Relaxed structures: SnGe2Sb2Te6

In SnGe2Sb2Te6, every Te atom was replaced by S or Se. Each began in the structure of SnGe2Sb2Te6, and the atoms and the lattice relaxed within its symmetry.

SnGe2Sb2Te6 (R3m), relaxed in r2SCAN+rVV10 (VASP):
{"group": "R3m", "cell": {"a": 4.256, "c": 64.533}, "sites": [["Ge", "3a", 0, 0, 0.643], ["Ge", "3a", 0, 0, 0.7319], ["Sb", "3a", 0, 0, 0.1884], ["Sb", "3a", 0, 0, 0.9167], ["Sn", "3a", 0, 0, 0.4582], ["Te", "3a", 0, 0, 0.0994], ["Te", "3a", 0, 0, 0.2766], ["Te", "3a", 0, 0, 0.3773], ["Te", "3a", 0, 0, 0.552], ["Te", "3a", 0, 0, 0.8278], ["Te", "3a", 0, 0, 0.9977]]}

SnGe2Sb2Te6 (R3m), relaxed in rev-vdW-DF2 (VASP):
{"group": "R3m", "cell": {"a": 4.289, "c": 63.874}, "sites": [["Ge", "3a", 0, 0, 0.6443], ["Ge", "3a", 0, 0, 0.7309], ["Sb", "3a", 0, 0, 0.1883], ["Sb", "3a", 0, 0, 0.9174], ["Sn", "3a", 0, 0, 0.4575], ["Te", "3a", 0, 0, 0.0981], ["Te", "3a", 0, 0, 0.2777], ["Te", "3a", 0, 0, 0.3757], ["Te", "3a", 0, 0, 0.5523], ["Te", "3a", 0, 0, 0.8274], ["Te", "3a", 0, 0, 0.9995]]}

SnGe2Sb2Te6 (R3m), relaxed in optB88-vdW (CP2K):
{"group": "R3m", "cell": {"a": 4.363, "c": 66.622}, "sites": [["Ge", "3a", 0, 0, 0.2697], ["Ge", "3a", 0, 0, 0.3559], ["Sb", "3a", 0, 0, 0.0833], ["Sb", "3a", 0, 0, 0.811], ["Sn", "3a", 0, 0, 0.5425], ["Te", "3a", 0, 0, 0.0014], ["Te", "3a", 0, 0, 0.1707], ["Te", "3a", 0, 0, 0.4476], ["Te", "3a", 0, 0, 0.6241], ["Te", "3a", 0, 0, 0.7241], ["Te", "3a", 0, 0, 0.9007]]}

SnGe2Sb2S6 (R3m), relaxed in r2SCAN+rVV10 (VASP):
{"group": "R3m", "cell": {"a": 3.784, "c": 62.376}, "sites": [["Ge", "3a", 0, 0, 0.6446], ["Ge", "3a", 0, 0, 0.7274], ["S", "3a", 0, 0, 0.098], ["S", "3a", 0, 0, 0.2751], ["S", "3a", 0, 0, 0.3751], ["S", "3a", 0, 0, 0.5542], ["S", "3a", 0, 0, 0.834], ["S", "3a", 0, 0, 0.9968], ["Sb", "3a", 0, 0, 0.1915], ["Sb", "3a", 0, 0, 0.9176], ["Sn", "3a", 0, 0, 0.4546]]}

SnGe2Sb2S6 (R3m), relaxed in rev-vdW-DF2 (VASP):
{"group": "R3m", "cell": {"a": 3.822, "c": 60.575}, "sites": [["Ge", "3a", 0, 0, 0.6453], ["Ge", "3a", 0, 0, 0.7286], ["S", "3a", 0, 0, 0.0981], ["S", "3a", 0, 0, 0.2761], ["S", "3a", 0, 0, 0.3755], ["S", "3a", 0, 0, 0.5533], ["S", "3a", 0, 0, 0.8308], ["S", "3a", 0, 0, 0.9982], ["Sb", "3a", 0, 0, 0.1897], ["Sb", "3a", 0, 0, 0.9176], ["Sn", "3a", 0, 0, 0.4559]]}

SnGe2Sb2S6 (R3m), relaxed in optB88-vdW (CP2K):
{"group": "R3m", "cell": {"a": 3.893, "c": 61.621}, "sites": [["Ge", "3a", 0, 0, 0.2727], ["Ge", "3a", 0, 0, 0.354], ["S", "3a", 0, 0, 0.0014], ["S", "3a", 0, 0, 0.1681], ["S", "3a", 0, 0, 0.4466], ["S", "3a", 0, 0, 0.6255], ["S", "3a", 0, 0, 0.7245], ["S", "3a", 0, 0, 0.9014], ["Sb", "3a", 0, 0, 0.0825], ["Sb", "3a", 0, 0, 0.8098], ["Sn", "3a", 0, 0, 0.5443]]}

SnGe2Sb2Se6 (R3m), relaxed in r2SCAN+rVV10 (VASP):
{"group": "R3m", "cell": {"a": 3.961, "c": 62.97}, "sites": [["Ge", "3a", 0, 0, 0.6443], ["Ge", "3a", 0, 0, 0.7295], ["Sb", "3a", 0, 0, 0.1897], ["Sb", "3a", 0, 0, 0.917], ["Se", "3a", 0, 0, 0.099], ["Se", "3a", 0, 0, 0.2756], ["Se", "3a", 0, 0, 0.376], ["Se", "3a", 0, 0, 0.553], ["Se", "3a", 0, 0, 0.8307], ["Se", "3a", 0, 0, 0.9977], ["Sn", "3a", 0, 0, 0.4566]]}

SnGe2Sb2Se6 (R3m), relaxed in rev-vdW-DF2 (VASP):
{"group": "R3m", "cell": {"a": 4.004, "c": 61.674}, "sites": [["Ge", "3a", 0, 0, 0.6451], ["Ge", "3a", 0, 0, 0.7295], ["Sb", "3a", 0, 0, 0.1889], ["Sb", "3a", 0, 0, 0.9174], ["Se", "3a", 0, 0, 0.0984], ["Se", "3a", 0, 0, 0.2767], ["Se", "3a", 0, 0, 0.3753], ["Se", "3a", 0, 0, 0.5527], ["Se", "3a", 0, 0, 0.829], ["Se", "3a", 0, 0, 0.9992], ["Sn", "3a", 0, 0, 0.4568]]}

SnGe2Sb2Se6 (R3m), relaxed in optB88-vdW (CP2K):
{"group": "R3m", "cell": {"a": 4.071, "c": 63.513}, "sites": [["Ge", "3a", 0, 0, 0.6454], ["Ge", "3a", 0, 0, 0.7285], ["Sb", "3a", 0, 0, 0.1896], ["Sb", "3a", 0, 0, 0.917], ["Se", "3a", 0, 0, 0.0991], ["Se", "3a", 0, 0, 0.2755], ["Se", "3a", 0, 0, 0.3749], ["Se", "3a", 0, 0, 0.5529], ["Se", "3a", 0, 0, 0.8307], ["Se", "3a", 0, 0, 0.9989], ["Sn", "3a", 0, 0, 0.4566]]}
